Computed properties of Nb4S7Se (P3m1)

This crystal was built from Mo4S7Se (P3m1; itself made from MoS2 by substitution) by replacing Mo by Nb.

Method
The geometry is from PBE+D3(BJ) (VASP, 450 eV cutoff) under symmetry constraints.

Computing times, on virtual CPUs of a shared server
Method | k-points | One run
PBE+D3(BJ) (VASP) | 11×11×1 | not given
r2SCAN (GPAW) | 11×11×1 | 5 min on 8 CPUs
One run is the wall time to compute the 12-atom cell from scratch, at fixed geometry with those k-points, plus any analysis of its bands, orbitals and charges, which differs between methods.

The density of states is a broadened average over interpolated bands, and can be 20% or more from the value at the Fermi level itself. The orbitals' densities at the program's own Fermi level add up to more than the PBE+D3(BJ) density of states. Two such values in three are over 10% too low, and some by half. The formation energy's elemental references include the S8 molecule.

Properties
Method | Formation energy (eV/atom) | Volume per atom (Å³) | Density of states within 0.4 eV of E_F (states/eV per atom)
PBE+D3(BJ) | −1.120 | 18.99 | 0.69

It has no band gap in PBE+D3(BJ), and the states at the Fermi level are mainly Nb d and S p. The tight-binding model GFN1-xTB disagrees on the volume per atom, giving 16.38 Å³.

Structure
{"space_group": "P3m1 (No. 156)", "abc_angstrom": [3.32, 3.32, 23.882], "angles": [90, 90, 120], "sites": [["S", "1b", 0.3333, 0.6667, 0.3053], ["S", "1a", 0, 0, 0.1889], ["S", "1a", 0, 0, 0.0587], ["S", "1b", 0.3333, 0.6667, 0.8108], ["S", "1a", 0, 0, 0.6932], ["S", "1b", 0.3333, 0.6667, 0.941], ["S", "1a", 0, 0, 0.5629], ["Se", "1b", 0.3333, 0.6667, 0.4423], ["Nb", "1b", 0.3333, 0.6667, 0.1237], ["Nb", "1a", 0, 0, 0.3691], ["Nb", "1b", 0.3333, 0.6667, 0.6282], ["Nb", "1a", 0, 0, 0.8759]]}